Relaxed structures: In5GaAs6

Biaxial strain was applied to In5GaAs6 in the (010) plane. Positive strain is tensile. Indices refer to the conventional cell of the ordered crystal (Pm). On the cubic axes of the simpler crystal in which Ga and In aren't told apart, (010) is of the type {110}. The atoms and the rest of the lattice relaxed, so that the only stress is the imposed one.

In5GaAs6 (Pm), -1.5% biaxial strain in the (010) plane, relaxed in PBE (GPAW):
{"group": "Pm", "cell": {"a": 7.374, "b": 4.366, "c": 10.425, "beta": 90.04}, "sites": [["As", "1a", 0.0032, 0, 0.9953], ["As", "1a", 0.3336, 0, 0.3451], ["As", "1a", 0.6547, 0, 0.6633], ["As", "1b", 0.1812, 0.5, 0.6568], ["As", "1b", 0.4996, 0.5, 0.0042], ["As", "1b", 0.836, 0.5, 0.3319], ["Ga", "1a", 0.3329, 0, 0.5839], ["In", "1a", 0.0009, 0, 0.2493], ["In", "1a", 0.6619, 0, 0.9176], ["In", "1b", 0.1679, 0.5, 0.9105], ["In", "1b", 0.4956, 0.5, 0.2574], ["In", "1b", 0.8324, 0.5, 0.5848]]}

In5GaAs6 (Pm), -0.75% biaxial strain in the (010) plane, relaxed in PBE (GPAW):
{"group": "Pm", "cell": {"a": 7.43, "b": 4.344, "c": 10.504, "beta": 90.04}, "sites": [["As", "1a", 0.0023, 0, 0.9958], ["As", "1a", 0.3332, 0, 0.3454], ["As", "1a", 0.6541, 0, 0.6636], ["As", "1b", 0.1803, 0.5, 0.6573], ["As", "1b", 0.4989, 0.5, 0.0044], ["As", "1b", 0.8354, 0.5, 0.3323], ["Ga", "1a", 0.3333, 0, 0.5836], ["In", "1a", 0.0019, 0, 0.2491], ["In", "1a", 0.6626, 0, 0.9171], ["In", "1b", 0.1685, 0.5, 0.9104], ["In", "1b", 0.4965, 0.5, 0.2569], ["In", "1b", 0.8329, 0.5, 0.5843]]}

In5GaAs6 (Pm), +0.75% biaxial strain in the (010) plane, relaxed in PBE (GPAW):
{"group": "Pm", "cell": {"a": 7.542, "b": 4.294, "c": 10.663, "beta": 90.04}, "sites": [["As", "1a", 0.0004, 0, 0.9968], ["As", "1a", 0.3318, 0, 0.346], ["As", "1a", 0.6527, 0, 0.6642], ["As", "1b", 0.1787, 0.5, 0.6582], ["As", "1b", 0.497, 0.5, 0.0048], ["As", "1b", 0.8337, 0.5, 0.3331], ["Ga", "1a", 0.3345, 0, 0.5829], ["In", "1a", 0.0039, 0, 0.2487], ["In", "1a", 0.6644, 0, 0.9161], ["In", "1b", 0.1702, 0.5, 0.91], ["In", "1b", 0.4986, 0.5, 0.2558], ["In", "1b", 0.8342, 0.5, 0.5832]]}

In5GaAs6 (Pm), +1.5% biaxial strain in the (010) plane, relaxed in PBE (GPAW):
{"group": "Pm", "cell": {"a": 7.599, "b": 4.275, "c": 10.742, "beta": 90.04}, "sites": [["As", "1a", 0.3314, 0, 0.3462], ["As", "1a", 0.6522, 0, 0.6644], ["As", "1a", 0.9998, 0, 0.9972], ["As", "1b", 0.178, 0.5, 0.6586], ["As", "1b", 0.4966, 0.5, 0.005], ["As", "1b", 0.8331, 0.5, 0.3333], ["Ga", "1a", 0.3347, 0, 0.5827], ["In", "1a", 0.0045, 0, 0.2486], ["In", "1a", 0.665, 0, 0.9158], ["In", "1b", 0.1708, 0.5, 0.9099], ["In", "1b", 0.4993, 0.5, 0.2554], ["In", "1b", 0.8345, 0.5, 0.5828]]}

In5GaAs6 (Pm), +1.5% biaxial strain in the (010) plane, other dimensions held, relaxed in PBE (GPAW):
{"group": "Pm", "cell": {"a": 7.599, "b": 4.314, "c": 10.742, "beta": 90.04}, "sites": [["As", "1a", 0.0003, 0, 0.997], ["As", "1a", 0.3318, 0, 0.3459], ["As", "1a", 0.6527, 0, 0.6643], ["As", "1b", 0.1784, 0.5, 0.6584], ["As", "1b", 0.497, 0.5, 0.0047], ["As", "1b", 0.8335, 0.5, 0.3331], ["Ga", "1a", 0.3346, 0, 0.5828], ["In", "1a", 0.0039, 0, 0.2489], ["In", "1a", 0.6646, 0, 0.9161], ["In", "1b", 0.1703, 0.5, 0.9102], ["In", "1b", 0.4988, 0.5, 0.2556], ["In", "1b", 0.8341, 0.5, 0.583]]}
